Relaxed structures: As

In pure As, one As atom in 54 was replaced by Si or Sn. All runs used one cell of 54 atoms, in which the atoms and the lattice relaxed.

As (R-3m), relaxed in r2SCAN+D3(BJ):
{"group": "R-3m", "cell": {"a": 3.757, "c": 10.687}, "sites": [["As", "6c", 0, 0, 0.2255]]}

Si substituting for As in As (R-3m), 1 in 54, relaxed in r2SCAN+D3(BJ):
{"group": "R3m", "cell": {"a": 11.258, "c": 31.76}, "sites": [["As", "3a", 0, 0, 0.076], ["As", "3a", 0, 0, 0.2578], ["As", "3a", 0, 0, 0.4089], ["As", "3a", 0, 0, 0.5918], ["As", "3a", 0, 0, 0.7424], ["As", "9b", 0.1087, 0.2175, 0.8553], ["As", "9b", 0.1107, 0.2214, 0.1864], ["As", "9b", 0.1108, 0.2216, 0.0357], ["As", "9b", 0.1108, 0.2216, 0.5202], ["As", "9b", 0.1109, 0.2218, 0.7024], ["As", "9b", 0.111, 0.5555, 0.036], ["As", "9b", 0.2139, 0.1069, 0.9612], ["As", "9b", 0.2213, 0.4425, 0.8141], ["As", "9b", 0.2214, 0.1107, 0.8148], ["As", "9b", 0.222, 0.444, 0.9639], ["As", "9b", 0.2221, 0.4441, 0.2977], ["As", "9b", 0.2222, 0.1111, 0.4804], ["As", "18c", 0.0003, 0.3334, 0.5911], ["As", "18c", 0.0005, 0.3336, 0.7421], ["Si", "3a", 0, 0, 0.9203]]}

Si substituting for As in As (R-3m), 1 in 54, relaxed in rVV10:
{"group": "R3m", "cell": {"a": 11.53, "c": 33.025}, "sites": [["As", "3a", 0, 0, 0.0755], ["As", "3a", 0, 0, 0.2581], ["As", "3a", 0, 0, 0.4086], ["As", "3a", 0, 0, 0.5921], ["As", "3a", 0, 0, 0.742], ["As", "9b", 0.1094, 0.2188, 0.8543], ["As", "9b", 0.1108, 0.2216, 0.036], ["As", "9b", 0.1108, 0.2217, 0.1861], ["As", "9b", 0.1109, 0.2218, 0.5197], ["As", "9b", 0.111, 0.222, 0.7026], ["As", "9b", 0.1111, 0.2222, 0.3696], ["As", "9b", 0.2141, 0.107, 0.9617], ["As", "9b", 0.2214, 0.1107, 0.8146], ["As", "9b", 0.2215, 0.4429, 0.8141], ["As", "9b", 0.2221, 0.4442, 0.2975], ["As", "9b", 0.2221, 0.4443, 0.9637], ["As", "9b", 0.2222, 0.4444, 0.1472], ["As", "18c", 0.0005, 0.3335, 0.5916], ["As", "18c", 0.0006, 0.3335, 0.7417], ["Si", "3a", 0, 0, 0.9223]]}

Sn substituting for As in As (R-3m), 1 in 54, relaxed in r2SCAN+D3(BJ):
{"group": "R3m", "cell": {"a": 11.295, "c": 31.987}, "sites": [["As", "3a", 0, 0, 0.2563], ["As", "3a", 0, 0, 0.4078], ["As", "3a", 0, 0, 0.5912], ["As", "3a", 0, 0, 0.7417], ["As", "3a", 0, 0, 0.9242], ["As", "9b", 0.1035, 0.5518, 0.7022], ["As", "9b", 0.1103, 0.2206, 0.8542], ["As", "9b", 0.1107, 0.5554, 0.0352], ["As", "9b", 0.1109, 0.2218, 0.5199], ["As", "9b", 0.1109, 0.5555, 0.8533], ["As", "9b", 0.111, 0.5555, 0.3691], ["As", "9b", 0.2209, 0.1105, 0.8147], ["As", "9b", 0.221, 0.1105, 0.1476], ["As", "9b", 0.2211, 0.1105, 0.2966], ["As", "9b", 0.2216, 0.1108, 0.4804], ["As", "9b", 0.2221, 0.111, 0.6305], ["As", "9b", 0.2222, 0.1111, 0.964], ["As", "18c", 0.0003, 0.3334, 0.5913], ["As", "18c", 0.0011, 0.3318, 0.4078], ["Sn", "3a", 0, 0, 0.0807]]}

Sn substituting for As in As (R-3m), 1 in 54, relaxed in rVV10:
{"group": "R3m", "cell": {"a": 11.57, "c": 33.196}, "sites": [["As", "3a", 0, 0, 0.257], ["As", "3a", 0, 0, 0.4076], ["As", "3a", 0, 0, 0.5915], ["As", "3a", 0, 0, 0.7415], ["As", "3a", 0, 0, 0.9248], ["As", "9b", 0.1034, 0.5517, 0.7021], ["As", "9b", 0.1103, 0.2206, 0.8538], ["As", "9b", 0.1108, 0.5554, 0.0355], ["As", "9b", 0.111, 0.5555, 0.8532], ["As", "9b", 0.111, 0.222, 0.5195], ["As", "9b", 0.1111, 0.2222, 0.7027], ["As", "9b", 0.2212, 0.1106, 0.8147], ["As", "9b", 0.2215, 0.1107, 0.2966], ["As", "9b", 0.2217, 0.1108, 0.148], ["As", "9b", 0.2219, 0.1109, 0.4807], ["As", "9b", 0.2219, 0.1109, 0.6303], ["As", "9b", 0.2222, 0.4444, 0.6305], ["As", "18c", 0.0003, 0.3334, 0.5916], ["As", "18c", 0.0008, 0.3316, 0.4075], ["Sn", "3a", 0, 0, 0.0799]]}
